Tetragonal InAl2Bi3 from first principles

InAl2Bi3 was derived from InAl2Sb3 (I-4m2; itself made from AlSb by substitution) by replacing Sb by Bi.

We optimised the atoms and lattice with plane-wave PBEsol in VASP, keeping the symmetry. For comparison we relaxed it with the machine-learned potential PET-MAD-S 1.6+D3(BJ).

Computing times, on virtual CPUs of a shared server
Method | k-points | One run
PBEsol (VASP) | 6×6×6 | not given
LAK (VASP) | 6×6×6 | not given
HSE06 (PySCF) | 3×3×3 | 23 min on 1 CPU
PET-MAD-S 1.6+D3(BJ) | n/a | under 1 s on 1 CPU
One run is the wall time to compute the 6-atom cell from scratch, at fixed geometry with those k-points, plus any analysis of its bands, orbitals and charges, which differs between methods.

Tetragonal, I-4m2 (No. 119), with a = 4.586 Å, c = 19.333 Å
Al 4e (0, 0, 0.3303)
In 2a (0, 0, 0)
Bi 4f (0, 1/2, 0.0904), 2d (1/2, 0, 1/4)

Property | Method and value
Formation energy (eV/atom) | PBEsol gives 0.098, PET-MAD-S 1.6+D3(BJ) gives 0.013
Volume per atom (Å³) | PBEsol gives 33.89, PET-MAD-S 1.6+D3(BJ) gives 33.70
Bulk modulus (GPa) | PBEsol gives 40, PET-MAD-S 1.6+D3(BJ) gives 44
Highest TO phonon at Γ (cm⁻¹) | PBEsol gives 292, PET-MAD-S 1.6+D3(BJ) gives 310

It has no band gap in PBEsol.

At 0 K, PBEsol finds no imaginary vibration at the zone centre. In PBEsol it is unstable against its elements.